Relaxed structures: ScB2

In ScB2, every B atom was replaced by C or P. Each began in the structure of ScB2, and the atoms and the lattice relaxed within its symmetry.

ScB2 (P6/mmm), relaxed in PBEsol (VASP):
{"group": "P6/mmm", "cell": {"a": 3.129, "c": 3.488}, "sites": [["B", "2d", "1/3", "2/3", 0.5], ["Sc", "1a", 0, 0, 0]]}

ScC2 (P6/mmm), unstable to distortion according to a learned potential, relaxed in PBE (GPAW):
{"group": "P6/mmm", "cell": {"a": 2.772, "c": 3.775}, "sites": [["C", "2d", "1/3", "2/3", 0.5], ["Sc", "1a", 0, 0, 0]]}

ScP2 (P6/mmm), unstable to distortion according to a learned potential, relaxed in PBEsol (VASP):
{"group": "P6/mmm", "cell": {"a": 4.038, "c": 3.435}, "sites": [["P", "2d", "1/3", "2/3", 0.5], ["Sc", "1a", 0, 0, 0]]}

ScP2 (P6/mmm), unstable to distortion according to a learned potential, relaxed in PBE (GPAW):
{"group": "P6/mmm", "cell": {"a": 4.085, "c": 3.48}, "sites": [["P", "2d", "1/3", "2/3", 0.5], ["Sc", "1a", 0, 0, 0]]}

ScP2 (P6/mmm), unstable to distortion according to a learned potential, relaxed in LDA (CP2K):
{"group": "P6/mmm", "cell": {"a": 3.997, "c": 3.408}, "sites": [["P", "2d", "1/3", "2/3", 0.5], ["Sc", "1a", 0, 0, 0]]}

ScC2 (P6/mmm), held on the lattice of ScB2, relaxed in PBEsol (VASP):
{"group": "P6/mmm", "cell": {"a": 3.129, "c": 3.488}, "sites": [["C", "2d", "1/3", "2/3", 0.5], ["Sc", "1a", 0, 0, 0]]}

ScC2 (P6/mmm), held on the lattice of ScB2, relaxed in PBE (GPAW):
{"group": "P6/mmm", "cell": {"a": 3.141, "c": 3.519}, "sites": [["C", "2d", "1/3", "2/3", 0.5], ["Sc", "1a", 0, 0, 0]]}
